Relaxed structures: Sc2HfN3

One point defect at a time was put into Sc2HfN3: Sc vacancy; Hf vacancy; C interstitial. The perfect cell has 24 atoms. Its lattice was held, and the atoms relaxed.

A neutral Sc vacancy in Sc2HfN3 (P-3m1), 24-atom cell, relaxed in r2SCAN:
{"group": "P3m1", "cell": {"a": 6.371, "c": 7.807}, "sites": [["Hf", "1b", "1/3", "2/3", 0.9934], ["Hf", "3d", 0.3275, 0.1638, 0.0073], ["N", "1a", 0, 0, 0.8391], ["N", "1b", "1/3", "2/3", 0.4969], ["N", "1c", "2/3", "1/3", 0.165], ["N", "3d", 0.1723, 0.3445, 0.1496], ["N", "3d", 0.3496, 0.1748, 0.5097], ["N", "3d", 0.5011, 0.0022, 0.8404], ["Sc", "1c", "2/3", "1/3", 0.6671], ["Sc", "3d", 0.1619, 0.3238, 0.652], ["Sc", "3d", 0.5015, 0.003, 0.3413]]}

A neutral Sc vacancy in Sc2HfN3 (P-3m1), 24-atom cell, relaxed in PBEsol:
{"group": "P3m1", "cell": {"a": 6.33, "c": 7.755}, "sites": [["Hf", "1b", "1/3", "2/3", 0.9938], ["Hf", "3d", 0.3279, 0.1639, 0.007], ["N", "1a", 0, 0, 0.838], ["N", "1b", "1/3", "2/3", 0.4972], ["N", "1c", "2/3", "1/3", 0.1657], ["N", "3d", 0.172, 0.3439, 0.1514], ["N", "3d", 0.349, 0.1745, 0.5091], ["N", "3d", 0.501, 0.002, 0.8394], ["Sc", "1c", "2/3", "1/3", 0.6666], ["Sc", "3d", 0.1622, 0.3243, 0.6527], ["Sc", "3d", 0.5014, 0.0027, 0.3409]]}

A neutral Hf vacancy in Sc2HfN3 (P-3m1), 24-atom cell, relaxed in r2SCAN:
{"group": "P-3m1", "cell": {"a": 6.371, "c": 7.807}, "sites": [["Hf", "3e", 0, 0.5, 0], ["N", "1b", 0, 0, 0.5], ["N", "2d", "1/3", "2/3", 0.1591], ["N", "3f", 0, 0.5, 0.5], ["N", "6i", 0.1764, 0.3527, 0.8305], ["Sc", "2d", "1/3", "2/3", 0.6595], ["Sc", "6i", 0.1627, 0.3253, 0.3299]]}

A neutral Hf vacancy in Sc2HfN3 (P-3m1), 24-atom cell, relaxed in PBEsol:
{"group": "P-3m1", "cell": {"a": 6.33, "c": 7.755}, "sites": [["Hf", "3e", 0, 0.5, 0], ["N", "1b", 0, 0, 0.5], ["N", "2d", "1/3", "2/3", 0.1604], ["N", "3f", 0, 0.5, 0.5], ["N", "6i", 0.1758, 0.3516, 0.8304], ["Sc", "2d", "1/3", "2/3", 0.6596], ["Sc", "6i", 0.1629, 0.3259, 0.3302]]}

A neutral C interstitial in Sc2HfN3 (P-3m1), 24-atom cell, relaxed in r2SCAN:
25
Lattice="6.371 0 0 -3.1855 5.5175 0 0 0 7.8072" pbc="T T T"
N 1.647 0.872 1.154
N 4.886 0.874 1.183
N 0.037 3.673 1.243
N 3.268 3.679 1.154
Sc 3.418 1.721 2.482
Sc 0.077 1.847 2.616
Sc -1.552 4.59 2.603
Sc 1.638 4.552 2.616
C 2.026 2.524 3.482
N 0.025 0.002 3.871
N -1.531 2.76 3.86
N 0.044 5.488 3.86
N 1.22 2.99 4.339
Sc 4.792 0.928 5.122
Sc 1.614 0.969 5.105
Sc 3.167 3.659 5.105
Sc -0.202 3.811 5.234
N 3.203 1.845 6.488
N -1.625 4.633 6.541
N -0.013 1.839 6.566
N 1.6 4.634 6.566
Hf -1.561 2.755 7.773
Hf 1.625 2.756 7.773
Hf -3.153 5.515 7.764
Hf 0.033 5.516 7.773

A neutral C interstitial in Sc2HfN3 (P-3m1), 24-atom cell, relaxed in PBEsol:
25
Lattice="6.3298 0 0 -3.1649 5.4818 0 0 0 7.7548" pbc="T T T"
N 1.636 0.871 1.17
N 4.86 0.865 1.181
N 0.039 3.648 1.246
N 3.242 3.653 1.17
Sc 3.411 1.701 2.448
Sc 0.06 1.824 2.581
Sc 1.629 4.541 2.581
Sc -1.54 4.56 2.582
C 2.018 2.506 3.456
N 0.025 0.002 3.845
N -1.529 2.74 3.836
N 0.041 5.459 3.836
N 1.209 2.973 4.284
Sc 1.597 0.943 5.095
Sc 4.758 0.923 5.094
Sc 3.161 3.651 5.095
Sc -0.199 3.785 5.218
N 3.18 1.835 6.435
N -0.007 1.829 6.5
N -1.622 4.607 6.487
N 1.591 4.597 6.5
Hf -1.551 2.738 7.72
Hf 1.615 2.738 7.722
Hf -3.132 5.479 7.715
Hf 0.032 5.481 7.72
